Relaxed structures: Co2PtNi2

Films of Co2PtNi2 with (11-20) faces were cut to different thicknesses. Each has the bulk's composition, and bare surfaces. The in-plane lattice was held at the bulk's, and all atoms relaxed.

The (11-20) surface of Co2PtNi2 (R3m), 3.9 Å film, spin-polarized, relaxed in PBEsol:
15
Lattice="10.2908 0 0 -0.641 4.402 0 0 0 15.5683" pbc="T T F"
Pt 3.905 1.327 6.413
Ni 5.825 3.095 6.636
Ni 8.191 0.448 6.666
Co -0.313 2.168 6.689
Co 1.366 3.965 6.661
Ni 6.098 0.911 7.784
Co 1.744 1.788 7.784
Ni 7.883 2.636 7.784
Pt 3.605 3.532 7.784
Co 9.628 4.343 7.784
Ni 8.191 0.448 8.902
Co -0.313 2.168 8.88
Ni 5.825 3.095 8.933
Co 1.366 3.965 8.907
Pt 3.905 1.327 9.155

The (11-20) surface of Co2PtNi2 (R3m), 5.1 Å film, spin-polarized, relaxed in PBEsol:
20
Lattice="10.2908 0 0 -0.641 4.402 0 0 0 16.8525" pbc="T T F"
Pt 3.879 1.309 6.373
Ni 8.221 0.465 6.739
Ni 5.839 3.105 6.692
Co 1.369 3.932 6.732
Co 9.945 2.189 6.785
Ni 6.111 0.931 7.726
Co 1.729 1.721 7.72
Pt 3.621 3.524 7.694
Ni 7.858 2.65 7.759
Co 9.647 4.385 7.767
Ni 8.178 0.449 9.094
Co 9.967 2.184 9.086
Ni 5.791 3.132 9.126
Co 1.409 3.923 9.133
Pt 3.942 1.323 9.159
Co 1.69 1.731 10.12
Ni 7.9 2.666 10.114
Co 9.624 4.39 10.068
Ni 6.16 0.904 10.16
Pt 3.559 3.51 10.479

The (11-20) surface of Co2PtNi2 (R3m), 6.4 Å film, spin-polarized, relaxed in PBEsol:
25
Lattice="10.2908 0 0 -0.641 4.402 0 0 0 18.1366" pbc="T T F"
Pt 3.884 1.318 6.367
Ni 8.225 0.443 6.749
Ni 5.856 3.09 6.688
Co 1.34 3.961 6.709
Co 9.941 2.192 6.771
Pt 3.606 3.526 7.644
Ni 6.126 0.903 7.752
Co 1.704 1.756 7.757
Ni 7.881 2.643 7.814
Co 9.636 4.373 7.832
Ni 8.17 0.453 9.068
Pt 3.935 1.331 9.068
Co -0.301 2.192 9.068
Ni 5.82 3.116 9.068
Co 1.397 3.922 9.068
Ni 7.881 2.643 10.323
Co 9.636 4.373 10.304
Ni 6.126 0.903 10.384
Co 1.704 1.756 10.38
Pt 3.606 3.526 10.493
Ni 8.225 0.443 11.388
Co 9.941 2.192 11.365
Ni 5.856 3.09 11.449
Co 1.34 3.961 11.428
Pt 3.884 1.318 11.77

The (11-20) surface of Co2PtNi2 (R3m), 7.7 Å film, spin-polarized, relaxed in PBEsol:
30
Lattice="10.2908 0 0 -0.641 4.402 0 0 0 19.4208" pbc="T T F"
Pt 3.887 1.314 6.322
Ni 5.863 3.086 6.706
Co 1.339 3.963 6.731
Ni 8.224 0.444 6.781
Co 9.931 2.205 6.814
Pt 3.605 3.522 7.627
Co 1.703 1.756 7.738
Ni 6.131 0.9 7.785
Co 9.633 4.372 7.846
Ni 7.878 2.646 7.865
Pt 3.923 1.327 9.023
Ni 8.195 0.453 9.108
Co -0.31 2.188 9.113
Ni 5.82 3.117 9.094
Co 1.379 3.925 9.104
Ni 6.141 0.916 10.327
Co 1.699 1.724 10.317
Ni 7.874 2.654 10.313
Co -0.631 4.389 10.307
Pt 3.602 3.528 10.398
Ni 8.198 0.445 11.555
Co 9.954 2.171 11.575
Ni 5.81 3.101 11.636
Co 1.382 3.957 11.683
Pt 3.925 1.321 11.794
Co 10.252 0.004 12.607
Ni 7.903 2.645 12.64
Ni 6.183 0.885 12.714
Co 1.659 1.762 12.689
Pt 3.567 3.515 13.099
